GaAl2Bi3 (Pmn21)

This crystal was modelled from GaAl2Sb3 (Pmn21; itself made from AlSb by substitution) by replacing Sb by Bi.

We optimised the atoms and lattice with plane-wave r2SCAN in our DFT code, keeping the symmetry. For comparison we relaxed it with PBEsol (our DFT code).

Computing times, on virtual CPUs of a shared AMD EPYC server
Method | k-points | One run
r2SCAN (our DFT code) | 6×2×4 | 2 min on 1 CPU
PBEsol (our DFT code) | 6×2×4 | 58 s on 1 CPU
revTPSS (VASP) | 6×2×4 | not given
One run is the wall time to compute the 12-atom cell from scratch, at fixed geometry with those k-points, plus any analysis of its bands, orbitals and charges, which differs between methods.

For the thermal conductivity, force constants were fitted to randomly displaced supercells, with k-meshes of their own, for the phonons' Boltzmann equation with three-phonon, four-phonon and isotope scattering. The crystal is perfect, ordered and at its 0 K volume, and conduction and scattering by electrons are left out. With r2SCAN or PBEsol, half of about 90 measured crystals came within a fifth and nine in ten within a factor of 2, not counting the softest and most anharmonic, for which no value is given. Where a gap was too narrow for Born charges, long-range dipole forces are left out, which in tests changed a value by up to about 10%. A random alloy can conduct several times less than an ordered one, and tens of times less if its masses differ widely. A learned potential lacks long-range dipole forces, and is typically 10 to 25% from DFT.

Method | Formation energy (eV/atom) | Volume per atom (Å³) | Mean lattice thermal conductivity at 300 K (W/(m K)) | Bulk modulus (GPa)
r2SCAN | −0.005 | 32.25 | 17.1 | n/a
PBEsol | 0.094 | 31.95 | 12.0 | 43

It has no band gap in r2SCAN.

At 0 K, r2SCAN finds no imaginary vibration at the zone centre.

The crystal is orthorhombic (Pmn21). Its primitive cell in extended XYZ format, in Å:
12
Lattice="4.5122 0 0 0 13.5406 0 0 0 6.3342" pbc="T T T"
Al 0 12.408 0.002
Al 2.256 10.149 3.169
Al 0 3.392 0.002
Al 2.256 1.133 3.169
Ga 0 7.889 6.331
Ga 2.256 5.652 3.163
Bi 2.256 12.412 1.587
Bi 0 10.145 4.755
Bi 2.256 7.893 1.575
Bi 0 5.648 4.743
Bi 2.256 3.396 1.588
Bi 0 1.129 4.754